Relaxed structures: Nb2ZnAl3

Films of Nb2ZnAl3 with (10-10) faces were cut to different thicknesses. Each has the bulk's composition, and bare surfaces. Indices refer to the conventional cell of the ordered crystal (P63/mmc). The in-plane lattice was held at the bulk's, and all atoms relaxed.

Nb2ZnAl3 (P63/mmc), relaxed in r2SCAN+SOC:
{"group": "P6_3/mmc", "cell": {"a": 5.134, "c": 8.11}, "sites": [["Al", "6h", 0.1712, 0.3424, 0.75], ["Nb", "4f", "1/3", "2/3", 0.0665], ["Zn", "2a", 0, 0, 0]]}

The (10-10) surface of Nb2ZnAl3 (P63/mmc), 4.4 Å film, relaxed in r2SCAN:
12
Lattice="5.1347 0 0 0 8.1086 0 0 0 16.0318" pbc="T T F"
Al 2.567 2.027 6.363
Nb 0 0.633 6.848
Nb 0 3.421 6.848
Al 1.244 6.081 7.078
Al 3.89 6.081 7.078
Zn 2.567 0 8.016
Zn 2.567 4.054 8.016
Al 1.244 2.027 8.954
Al 3.89 2.027 8.954
Nb 0 4.688 9.184
Nb 0 7.475 9.184
Al 2.567 6.081 9.669

The (10-10) surface of Nb2ZnAl3 (P63/mmc), 4.4 Å film, relaxed in PBEsol:
12
Lattice="5.1139 0 0 0 8.071 0 0 0 16.0318" pbc="T T F"
Al 2.557 2.018 6.352
Nb 0 0.657 6.885
Nb 0 3.379 6.885
Al 1.244 6.053 7.03
Al 3.87 6.053 7.03
Zn 2.557 0 8.016
Zn 2.557 4.036 8.016
Al 1.244 2.018 9.002
Al 3.87 2.018 9.002
Nb 0 4.692 9.147
Nb 0 7.414 9.147
Al 2.557 6.053 9.68

The (10-10) surface of Nb2ZnAl3 (P63/mmc), 4.4 Å film, relaxed in r2SCAN+SOC:
12
Lattice="5.1341 0 0 0 8.1107 0 0 0 16.0318" pbc="T T F"
Al 2.567 2.028 6.365
Nb 0 0.63 6.847
Nb 0 3.425 6.847
Al 1.244 6.083 7.08
Al 3.89 6.083 7.08
Zn 2.567 0 8.016
Zn 2.567 4.055 8.016
Al 1.244 2.028 8.952
Al 3.89 2.028 8.952
Nb 0 4.685 9.185
Nb 0 7.481 9.185
Al 2.567 6.083 9.667

The (10-10) surface of Nb2ZnAl3 (P63/mmc), 8.9 Å film, relaxed in r2SCAN:
24
Lattice="5.1347 0 0 0 8.1086 0 0 0 20.4586" pbc="T T F"
Al 2.567 2.027 6.243
Nb 0 0.656 6.813
Nb 0 3.399 6.813
Al 1.207 6.081 7.113
Al 3.928 6.081 7.113
Zn 2.567 0.001 7.903
Zn 2.567 4.053 7.903
Al 1.278 2.027 8.832
Al 3.857 2.027 8.832
Nb 0 4.581 9.436
Al 2.567 6.081 9.431
Nb 0 7.582 9.436
Nb 2.567 0.527 11.022
Al 0 2.027 11.027
Nb 2.567 3.528 11.022
Al 1.29 6.081 11.626
Al 3.845 6.081 11.626
Zn 0 4.056 12.555
Zn 0 8.107 12.555
Al 1.36 2.027 13.346
Al 3.774 2.027 13.346
Nb 2.567 4.71 13.646
Nb 2.567 7.453 13.646
Al 0 6.081 14.215

The (10-10) surface of Nb2ZnAl3 (P63/mmc), 8.9 Å film, relaxed in PBEsol:
24
Lattice="5.1139 0 0 0 8.071 0 0 0 20.4586" pbc="T T F"
Al 2.557 2.018 6.249
Nb 0 0.648 6.844
Nb 0 3.387 6.844
Al 1.205 6.053 7.095
Al 3.909 6.053 7.095
Zn 2.557 0.002 7.917
Zn 2.557 4.033 7.917
Al 1.274 2.018 8.844
Al 3.84 2.018 8.844
Nb 0 4.562 9.433
Al 2.557 6.053 9.426
Nb 0 7.545 9.433
Nb 2.557 0.526 11.025
Al 0 2.018 11.032
Nb 2.557 3.509 11.025
Al 1.283 6.053 11.615
Al 3.831 6.053 11.615
Zn 0 4.038 12.541
Zn 0 8.069 12.541
Al 1.352 2.018 13.364
Al 3.762 2.018 13.364
Nb 2.557 4.684 13.615
Nb 2.557 7.423 13.615
Al 0 6.053 14.209

The (10-10) surface of Nb2ZnAl3 (P63/mmc), 8.9 Å film, relaxed in r2SCAN+SOC:
24
Lattice="5.1341 0 0 0 8.1107 0 0 0 20.4586" pbc="T T F"
Al 2.567 2.028 6.247
Nb 0 0.653 6.812
Nb 0 3.402 6.812
Al 1.207 6.083 7.114
Al 3.927 6.083 7.114
Zn 2.567 0.001 7.904
Zn 2.567 4.054 7.904
Al 1.277 2.028 8.831
Al 3.857 2.028 8.831
Nb 0 4.582 9.436
Al 2.567 6.083 9.432
Nb 0 7.585 9.436
Nb 2.567 0.526 11.022
Al 0 2.028 11.026
Nb 2.567 3.529 11.022
Al 1.29 6.083 11.627
Al 3.844 6.083 11.627
Zn 0 4.056 12.554
Zn 0 8.11 12.554
Al 1.36 2.028 13.345
Al 3.774 2.028 13.345
Nb 2.567 4.709 13.646
Nb 2.567 7.457 13.646
Al 0 6.083 14.212

The (10-10) surface of Nb2ZnAl3 (P63/mmc), 13.3 Å film, relaxed in r2SCAN:
36
Lattice="5.1347 0 0 0 8.1086 0 0 0 24.8855" pbc="T T F"
Al 2.567 2.027 6.242
Nb 0 0.632 6.802
Nb 0 3.422 6.802
Al 1.205 6.081 7.103
Al 3.929 6.081 7.103
Zn 2.567 4.063 7.893
Zn 2.567 8.1 7.893
Al 1.283 2.027 8.782
Al 3.852 2.027 8.782
Al 2.567 6.081 9.431
Nb 0 4.575 9.463
Nb 0 7.587 9.463
Al 0 2.027 10.945
Nb 2.567 0.546 11.016
Nb 2.567 3.509 11.016
Al 1.317 6.081 11.633
Al 3.817 6.081 11.633
Zn 0 0 12.443
Zn 0 4.054 12.443
Al 1.317 2.027 13.253
Al 3.817 2.027 13.253
Nb 2.567 4.6 13.87
Al 0 6.081 13.941
Nb 2.567 7.563 13.87
Nb 0 0.521 15.422
Nb 0 3.533 15.422
Al 2.567 2.027 15.454
Al 1.283 6.081 16.104
Al 3.852 6.081 16.104
Zn 2.567 0.009 16.993
Zn 2.567 4.045 16.993
Al 1.205 2.027 17.783
Al 3.929 2.027 17.783
Nb 0 4.687 18.083
Nb 0 7.476 18.083
Al 2.567 6.081 18.644

The (10-10) surface of Nb2ZnAl3 (P63/mmc), 13.3 Å film, relaxed in PBEsol:
36
Lattice="5.1139 0 0 0 8.071 0 0 0 24.8855" pbc="T T F"
Al 2.557 2.018 6.252
Nb 0 0.628 6.839
Nb 0 3.408 6.839
Al 1.204 6.053 7.1
Al 3.91 6.053 7.1
Zn 2.557 4.043 7.92
Zn 2.557 8.063 7.92
Al 1.279 2.018 8.801
Al 3.835 2.018 8.801
Al 2.557 6.053 9.438
Nb 0 4.557 9.473
Nb 0 7.55 9.473
Nb 2.557 0.546 11.024
Al 0 2.018 10.954
Nb 2.557 3.49 11.024
Al 1.313 6.053 11.631
Al 3.801 6.053 11.631
Zn 0 0 12.443
Zn 0 4.036 12.443
Al 1.313 2.018 13.254
Al 3.801 2.018 13.254
Nb 2.557 4.581 13.861
Al 0 6.053 13.932
Nb 2.557 7.525 13.861
Nb 0 0.521 15.413
Al 2.557 2.018 15.447
Nb 0 3.514 15.413
Al 1.279 6.053 16.085
Al 3.835 6.053 16.085
Zn 2.557 0.008 16.965
Zn 2.557 4.028 16.965
Al 1.204 2.018 17.786
Al 3.91 2.018 17.786
Nb 0 4.663 18.046
Nb 0 7.443 18.046
Al 2.557 6.053 18.634

The (10-10) surface of Nb2ZnAl3 (P63/mmc), 13.3 Å film, relaxed in r2SCAN+SOC:
36
Lattice="5.1341 0 0 0 8.1107 0 0 0 24.8855" pbc="T T F"
Al 2.567 2.028 6.243
Nb 0 0.63 6.803
Nb 0 3.425 6.803
Al 1.205 6.083 7.106
Al 3.929 6.083 7.106
Zn 2.567 4.064 7.895
Zn 2.567 8.102 7.895
Al 1.283 2.028 8.782
Al 3.852 2.028 8.782
Al 2.567 6.083 9.432
Nb 0 4.577 9.464
Nb 0 7.589 9.464
Al 0 2.028 10.945
Nb 2.567 0.546 11.015
Nb 2.567 3.51 11.015
Al 1.317 6.083 11.633
Al 3.817 6.083 11.633
Zn 0 0 12.443
Zn 0 4.055 12.443
Al 1.317 2.028 13.252
Al 3.817 2.028 13.252
Nb 2.567 4.601 13.87
Al 0 6.083 13.94
Nb 2.567 7.565 13.87
Nb 0 0.522 15.421
Nb 0 3.534 15.421
Al 2.567 2.028 15.453
Al 1.283 6.083 16.104
Al 3.852 6.083 16.104
Zn 2.567 0.008 16.991
Zn 2.567 4.047 16.991
Al 1.205 2.028 17.779
Al 3.929 2.028 17.779
Nb 0 4.686 18.082
Nb 0 7.48 18.082
Al 2.567 6.083 18.643
